Relaxed structures: V2FePd

Films of V2FePd with (110) faces were cut to different thicknesses. Each has the bulk's composition, and bare surfaces. Indices refer to the conventional cell of the ordered crystal (P4/mmm). The in-plane lattice was held at the bulk's, and all atoms relaxed.

The (110) surface of V2FePd (P4/mmm), 3.8 Å film, relaxed in PBE (VASP) (doubtful):
8
Lattice="7.1162 0 0 0 3.8215 0 0 0 14.9101" pbc="T T F"
Pd 0 0 6.522
Fe 3.558 0 6.568
V 2.08 1.911 6.627
V 5.036 1.911 6.627
V 2.08 0 8.283
V 5.036 0 8.283
Fe 3.558 1.911 8.342
Pd 0 1.911 8.388

The (110) surface of V2FePd (P4/mmm), 5.7 Å film, relaxed in PBE (VASP) (doubtful):
12
Lattice="7.1162 0 0 0 3.8215 0 0 0 16.8202" pbc="T T F"
Pd 0 0 6.45
Fe 3.558 0 6.644
V 2.126 1.911 6.585
V 4.99 1.911 6.585
V 1.884 0 8.41
V 5.232 0 8.41
Pd 0 1.911 8.41
Fe 3.558 1.911 8.41
Fe 3.558 0 10.176
V 2.126 1.911 10.235
V 4.99 1.911 10.235
Pd 0 0 10.37

The (110) surface of V2FePd (P4/mmm), 7.6 Å film, relaxed in PBE (VASP) (doubtful):
16
Lattice="7.1162 0 0 0 3.8215 0 0 0 18.7304" pbc="T T F"
Pd 0 0 6.445
Fe 3.558 0 6.644
V 2.157 1.911 6.588
V 4.959 1.911 6.588
Pd 0 1.911 8.333
V 1.926 0 8.437
V 5.19 0 8.437
Fe 3.558 1.911 8.438
Fe 3.558 0 10.293
V 1.926 1.911 10.293
V 5.19 1.911 10.293
Pd 0 0 10.398
V 2.157 0 12.142
V 4.959 0 12.142
Fe 3.558 1.911 12.086
Pd 0 1.911 12.285
